Hf5Cd (P4/mmm)

This crystal was derived from Hf5Zn (P4/mmm) by replacing Zn by Cd.

How was it computed?
Our DFT code relaxed the cell in r2SCAN, with our DFT code's soft PAW datasets, plane waves to 500 eV, Gaussian smearing of 0.1 eV. A copy was also relaxed with the hybrid HSE06 (our DFT code), PBEsol (our DFT code) and the machine-learned potential SevenNet-l3i5.

Computing times, on virtual CPUs of a shared AMD EPYC server
Method | k-points | One run
r2SCAN (our DFT code) | 13×13×3 | 56 s on 1 CPU
r2SCAN (VASP) | 13×13×3 | not given
PBEsol (our DFT code) | 13×13×3 | 42 s on 1 CPU
r2SCAN+SOC (our DFT code) | 13×13×3 | 99 s on 2 CPUs
TM (VASP) | 13×13×3 | not given
HSE06 (our DFT code) | 11×11×3 | 76 s on 8 CPUs
SevenNet-l3i5 | n/a | under 1 s on 1 CPU
One run is the wall time to compute the 6-atom cell from scratch, at fixed geometry with those k-points, plus any analysis of its bands, orbitals and charges, which differs between methods.

HSE06 tends to make a metal's bands too wide and its moments too large, so a GGA is often nearer to measurement. The density of states is a broadened average over interpolated bands, and can be 20% or more from the value at the Fermi level itself. The k-mesh alone can make changes of about 3% in the density of states, so its trend here is hardly resolved.

Where are the atoms?
Tetragonal, P4/mmm (No. 123), with a = 3.160 Å, c = 13.223 Å
Cd 1d (1/2, 1/2, 1/2)
Hf 1a (0, 0, 0), 2g (0, 0, 0.3352), 2h (1/2, 1/2, 0.1716)

What does the calculation predict?
Property | r2SCAN | HSE06 | PBEsol | SevenNet-l3i5
Formation energy (eV/atom) | −0.001 | 0.012 | −0.014 | −0.039
Volume per atom (Å³) | 22.01 | 22.46 | 21.24 | 22.30
Bulk modulus (GPa) | n/a | 102 | 105 | 93
Density of states at E_F (states/eV per atom) | 1.08 | 0.80 | 1.16 | n/a
Shear modulus (GPa) | n/a | 62 | 47 | 27
Debye temperature from elasticity (K) | n/a | 262 | 228 | 175
Highest phonon at Γ (cm⁻¹) | 143 | 141 | 144 | 128

It has no band gap in r2SCAN, and the states at the Fermi level are mainly Hf d. It has none in HSE06 either.

What is known of its stability?
At 0 K, r2SCAN finds no imaginary vibration at the zone centre.